Relaxed structures: Zn

Films of Zn with (10-10) faces were cut to different thicknesses. Each has the bulk's composition, and bare surfaces. The in-plane lattice was held at the bulk's, and all atoms relaxed.

The (10-10) surface of Zn (P63/mmc), 6.8 Å film, relaxed in PBEsol (GPAW):
6
Lattice="2.586 0 0 0 4.9095 0 0 0 18.2766" pbc="T T F"
Zn 0 1.227 6.729
Zn 1.293 3.682 6.729
Zn 1.293 1.227 9.138
Zn 0 3.682 9.138
Zn 0 1.227 11.548
Zn 1.293 3.682 11.548

The (10-10) surface of Zn (P63/mmc), 9.0 Å film, relaxed in PBEsol (GPAW):
8
Lattice="2.586 0 0 0 4.9095 0 0 0 20.5381" pbc="T T F"
Zn 0 1.227 6.773
Zn 1.293 3.682 6.773
Zn 1.293 1.227 9.124
Zn 0 3.682 9.121
Zn 0 1.227 11.417
Zn 1.293 3.682 11.414
Zn 1.293 1.227 13.765
Zn 0 3.682 13.765

The (10-10) surface of Zn (P63/mmc), 11.3 Å film, relaxed in PBEsol (GPAW):
10
Lattice="2.586 0 0 0 4.9095 0 0 0 22.7995" pbc="T T F"
Zn 0 1.227 6.762
Zn 1.293 3.682 6.763
Zn 1.293 1.227 9.115
Zn 0 3.682 9.114
Zn 0 1.227 11.4
Zn 1.293 3.682 11.399
Zn 1.293 1.227 13.685
Zn 0 3.682 13.685
Zn 0 1.227 16.037
Zn 1.293 3.682 16.037

The (10-10) surface of Zn (P63/mmc), 13.6 Å film, relaxed in PBEsol (GPAW):
12
Lattice="2.586 0 0 0 4.9095 0 0 0 25.0609" pbc="T T F"
Zn 0 1.227 6.765
Zn 1.293 3.682 6.762
Zn 1.293 1.227 9.118
Zn 0 3.682 9.114
Zn 0 1.227 11.397
Zn 1.293 3.682 11.391
Zn 1.293 1.227 13.67
Zn 0 3.682 13.664
Zn 0 1.227 15.947
Zn 1.293 3.682 15.943
Zn 1.293 1.227 18.299
Zn 0 3.682 18.296
